Relaxed structures: InAl2BN4

One point defect at a time was put into InAl2BN4: N vacancy; In vacancy; Al-on-In antisite. The perfect cell has 32 atoms. Its lattice was held, and the atoms relaxed.

InAl2BN4 (P-42m), relaxed in HSE06 (our DFT code):
{"group": "P-42m", "cell": {"a": 4.367, "c": 4.265}, "sites": [["Al", "2e", 0, 0.5, 0], ["B", "1b", 0.5, 0.5, 0.5], ["In", "1c", 0, 0, 0.5], ["N", "4n", 0.2912, 0.2912, 0.7431]]}

InAl2BN4 (P-42m), relaxed in LDA (VASP):
{"group": "P-42m", "cell": {"a": 4.347, "c": 4.242}, "sites": [["Al", "2e", 0, 0.5, 0], ["B", "1b", 0.5, 0.5, 0.5], ["In", "1c", 0, 0, 0.5], ["N", "4n", 0.2924, 0.2924, 0.7423]]}

A neutral N vacancy in InAl2BN4 (P-42m), 32-atom cell, spin-polarized, relaxed in HSE06 (our DFT code) (doubtful: the result may have an error that comes from the set-up or the analysis):
31
Lattice="4.3668 -4.3668 -4.2649 -4.3668 -4.3668 -4.2649 4.3668 4.3668 -4.2649" pbc="T T T"
B 2.232 -2.19 -10.636
N 1.334 -5.701 -9.698
N 5.625 -1.258 -9.72
N 3.096 -3.11 -9.61
N 1.292 -1.256 -9.607
Al 4.353 -2.151 -8.597
Al 0.026 -6.531 -8.516
Al 2.164 -4.392 -8.516
Al 2.237 -0.117 -8.421
N 5.603 -3.08 -7.515
N 7.447 -1.236 -7.515
N 1.206 -3.145 -7.379
N 3.088 -1.376 -7.351
B 6.408 -2.042 -6.668
B 2.174 -6.541 -6.407
B 2.19 -2.232 -6.371
In -0.014 -0.018 -6.399
In 4.375 -0.008 -6.423
In -0.246 -4.121 -6.146
N 3.101 1.266 -5.38
N 3.11 -3.096 -5.345
N 1.256 -1.292 -5.342
Al 2.151 -4.353 -4.332
Al 2.209 -0.001 -4.272
Al 4.368 2.157 -4.272
Al 0.117 -2.237 -4.156
N -3.058 -3.13 -3.211
N -1.237 -1.309 -3.211
N 1.376 -3.088 -3.086
N 3.145 -1.206 -3.114
In 0.018 0.014 -2.134

A neutral N vacancy in InAl2BN4 (P-42m), 32-atom cell, spin-polarized, relaxed in PBEsol (our DFT code) (doubtful):
31
Lattice="4.3751 -4.3751 -4.2707 -4.3751 -4.3751 -4.2707 4.3751 4.3751 -4.2707" pbc="T T T"
B 2.238 -2.186 -10.643
N 1.374 -5.749 -9.725
N 5.642 -1.267 -9.731
N 3.103 -3.107 -9.622
N 1.3 -1.266 -9.622
Al 4.366 -2.15 -8.596
Al 0.02 -6.538 -8.538
Al 2.163 -4.395 -8.538
Al 2.241 -0.116 -8.434
N 5.633 -3.088 -7.512
N 7.463 -1.258 -7.512
N 1.213 -3.146 -7.38
N 3.087 -1.387 -7.352
B 6.365 -1.99 -6.714
B 2.176 -6.552 -6.428
B 2.186 -2.238 -6.372
In -0.008 -0.013 -6.408
In 4.38 -0.004 -6.418
In -0.219 -4.156 -6.144
N 3.107 -3.103 -5.351
N 1.266 -1.3 -5.351
N 3.08 1.295 -5.404
Al 2.15 -4.366 -4.325
Al 2.225 -0.004 -4.285
Al 4.379 2.15 -4.285
Al 0.116 -2.241 -4.164
N -3.062 -3.123 -3.221
N -1.252 -1.313 -3.221
N 1.387 -3.087 -3.081
N 3.146 -1.213 -3.11
In 0.013 0.008 -2.137

A neutral N vacancy in InAl2BN4 (P-42m), 32-atom cell, spin-polarized, relaxed in r2SCAN (our DFT code) (doubtful: the result may have an error that comes from the set-up or the analysis):
31
Lattice="4.3794 -4.3794 -4.2725 -4.3794 -4.3794 -4.2725 4.3794 4.3794 -4.2725" pbc="T T T"
B 2.241 -2.2 -10.656
N 1.338 -5.717 -9.717
N 5.636 -1.257 -9.73
N 3.105 -3.119 -9.624
N 1.295 -1.261 -9.618
Al 4.366 -2.161 -8.611
Al 0.027 -6.548 -8.534
Al 2.168 -4.406 -8.534
Al 2.242 -0.119 -8.433
N 5.621 -3.09 -7.532
N 7.469 -1.242 -7.532
N 1.206 -3.159 -7.397
N 3.096 -1.387 -7.368
B 6.428 -2.049 -6.68
B 2.176 -6.555 -6.415
B 2.2 -2.241 -6.384
In -0.013 -0.019 -6.41
In 4.384 -0.005 -6.439
In -0.255 -4.125 -6.147
N 3.119 -3.105 -5.351
N 3.107 1.272 -5.386
N 1.261 -1.295 -5.346
Al 2.161 -4.366 -4.338
Al 2.217 -0.002 -4.281
Al 4.381 2.162 -4.281
Al 0.119 -2.242 -4.161
N -3.068 -3.137 -3.222
N -1.242 -1.311 -3.222
N 1.387 -3.096 -3.095
N 3.159 -1.206 -3.125
In 0.019 0.013 -2.138

A neutral In vacancy in InAl2BN4 (P-42m), 32-atom cell, spin-polarized, relaxed in HSE06 (our DFT code):
{"group": "I-42m", "cell": {"a": 8.734, "c": 8.53}, "sites": [["Al", "16j", 0.0042, 0.2464, 0.7419], ["B", "8i", 0.2485, 0.2485, 0.006], ["In", "2a", 0, 0, 0], ["In", "4c", 0, 0.5, 0], ["N", "8i", 0.1449, 0.1449, 0.8759], ["N", "8i", 0.1487, 0.1487, 0.3885], ["N", "16j", 0.1414, 0.3498, 0.1245]]}

A neutral In vacancy in InAl2BN4 (P-42m), 32-atom cell, spin-polarized, relaxed in PBEsol (our DFT code):
{"group": "I-42m", "cell": {"a": 8.75, "c": 8.541}, "sites": [["Al", "16j", 0.0033, 0.2461, 0.7413], ["B", "8i", 0.2488, 0.2488, 0.0049], ["In", "2a", 0, 0, 0], ["In", "4c", 0, 0.5, 0], ["N", "8i", 0.1454, 0.1454, 0.8758], ["N", "8i", 0.1495, 0.1495, 0.3887], ["N", "16j", 0.1421, 0.3493, 0.1239]]}

A neutral In vacancy in InAl2BN4 (P-42m), 32-atom cell, spin-polarized, relaxed in r2SCAN (our DFT code):
{"group": "I-42m", "cell": {"a": 8.759, "c": 8.545}, "sites": [["Al", "16j", 0.0039, 0.2462, 0.7418], ["B", "8i", 0.2491, 0.2491, 0.0059], ["In", "2a", 0, 0, 0], ["In", "4c", 0, 0.5, 0], ["N", "8i", 0.1446, 0.1446, 0.8749], ["N", "8i", 0.1489, 0.1489, 0.3882], ["N", "16j", 0.1416, 0.3499, 0.1249]]}

A neutral Al-on-In antisite in InAl2BN4 (P-42m), 32-atom cell, relaxed in HSE06 (our DFT code):
{"group": "I-42m", "cell": {"a": 8.734, "c": 8.53}, "sites": [["Al", "2b", 0, 0, 0.5], ["Al", "16j", 0.002, 0.2466, 0.748], ["B", "8i", 0.2497, 0.2497, 0.0062], ["In", "2a", 0, 0, 0], ["In", "4c", 0, 0.5, 0], ["N", "8i", 0.1305, 0.1305, 0.3856], ["N", "8i", 0.149, 0.149, 0.882], ["N", "16j", 0.1446, 0.3529, 0.1238]]}

A neutral Al-on-In antisite in InAl2BN4 (P-42m), 32-atom cell, relaxed in PBEsol (our DFT code):
{"group": "I-42m", "cell": {"a": 8.75, "c": 8.541}, "sites": [["Al", "2b", 0, 0, 0.5], ["Al", "16j", 0.0016, 0.2468, 0.7482], ["B", "8i", 0.2495, 0.2495, 0.5051], ["In", "2a", 0, 0, 0], ["In", "4c", 0, 0.5, 0], ["N", "8i", 0.1315, 0.1315, 0.3866], ["N", "8i", 0.1495, 0.1495, 0.8817], ["N", "16j", 0.1454, 0.3526, 0.1233]]}

A neutral Al-on-In antisite in InAl2BN4 (P-42m), 32-atom cell, relaxed in r2SCAN (our DFT code):
{"group": "I-42m", "cell": {"a": 8.759, "c": 8.545}, "sites": [["Al", "2b", 0, 0, 0.5], ["Al", "16j", 0.0024, 0.2461, 0.7481], ["B", "8i", 0.2479, 0.2479, 0.008], ["In", "2a", 0, 0, 0], ["In", "4c", 0, 0.5, 0], ["N", "8i", 0.1286, 0.1286, 0.3832], ["N", "8i", 0.1495, 0.1495, 0.8826], ["N", "16j", 0.1445, 0.3528, 0.1245]]}

A neutral Al-on-In antisite in InAl2BN4 (P-42m), 32-atom cell, relaxed in LDA (VASP):
{"group": "I-42m", "cell": {"a": 8.695, "c": 8.484}, "sites": [["Al", "2b", 0, 0, 0.5], ["Al", "16j", 0.0016, 0.247, 0.7483], ["B", "8i", 0.2491, 0.2491, 0.5047], ["In", "2a", 0, 0, 0], ["In", "4c", 0, 0.5, 0], ["N", "8i", 0.1317, 0.1317, 0.3868], ["N", "8i", 0.1494, 0.1494, 0.8816], ["N", "16j", 0.1454, 0.3527, 0.1232]]}
